Relaxed structures: InTe

The amount of Zn in InTe was varied, by putting it in place of one In atom (4-fold site) in cells of 32 and 8 atoms. In each cell the atoms and the lattice relaxed.

InTe (I4/mcm), relaxed in LAK (VASP):
{"group": "I4/mcm", "cell": {"a": 8.966, "c": 7.426}, "sites": [["In", "4a", 0, 0, 0.25], ["In", "4b", 0, 0.5, 0.25], ["Te", "8h", 0.1727, 0.3273, 0.5]]}

Zn substituting for In (4-fold site) in InTe (I4/mcm), 6.25% Zn, relaxed in PBEsol (Quantum ESPRESSO):
{"group": "I-4m2", "cell": {"a": 11.593, "c": 14.105}, "sites": [["In", "2b", 0, 0, 0.5], ["In", "2c", 0, 0.5, 0.25], ["In", "2d", 0, 0.5, 0.75], ["In", "4e", 0, 0, 0.2452], ["In", "4f", 0, 0.5, 0.5001], ["In", "8g", 0.2451, 0.2451, 0], ["In", "8h", 0.2455, 0.2545, 0.75], ["Te", "8i", 0, 0.1851, 0.8833], ["Te", "8i", 0, 0.1891, 0.3733], ["Te", "8i", 0, 0.309, 0.6251], ["Te", "8i", 0, 0.3093, 0.125], ["Zn", "2a", 0, 0, 0]]}

Zn substituting for In (4-fold site) in InTe (I4/mcm), 6.25% Zn, relaxed in PBE (CP2K):
{"group": "I-4m2", "cell": {"a": 12.071, "c": 14.529}, "sites": [["In", "2b", 0, 0, 0.5], ["In", "2c", 0, 0.5, 0.25], ["In", "2d", 0, 0.5, 0.75], ["In", "4e", 0, 0, 0.2455], ["In", "4f", 0, 0.5, 0.5003], ["In", "8g", 0.2413, 0.2413, 0], ["In", "8h", 0.2441, 0.2559, 0.75], ["Te", "8i", 0, 0.1792, 0.8828], ["Te", "8i", 0, 0.1824, 0.373], ["Te", "8i", 0, 0.3158, 0.6252], ["Te", "8i", 0, 0.3161, 0.1249], ["Zn", "2a", 0, 0, 0]]}

Zn substituting for In (4-fold site) in InTe (I4/mcm), 25% Zn, relaxed in PBEsol (Quantum ESPRESSO):
{"group": "I-42m", "cell": {"a": 7.958, "c": 7.01}, "sites": [["In", "2b", 0, 0, 0.5], ["In", "4c", 0, 0.5, 0], ["Te", "8i", 0.1888, 0.1888, 0.2343], ["Zn", "2a", 0, 0, 0]]}

Zn substituting for In (4-fold site) in InTe (I4/mcm), 25% Zn, relaxed in PBE (GPAW):
{"group": "I-42m", "cell": {"a": 8.188, "c": 7.154}, "sites": [["In", "2b", 0, 0, 0.5], ["In", "4c", 0, 0.5, 0], ["Te", "8i", 0.1835, 0.1835, 0.2352], ["Zn", "2a", 0, 0, 0]]}

Zn substituting for In (4-fold site) in InTe (I4/mcm), 25% Zn, relaxed in LAK (VASP):
{"group": "I-42m", "cell": {"a": 8.536, "c": 7.338}, "sites": [["In", "2b", 0, 0, 0.5], ["In", "4c", 0, 0.5, 0], ["Te", "8i", 0.1745, 0.1745, 0.2364], ["Zn", "2a", 0, 0, 0]]}
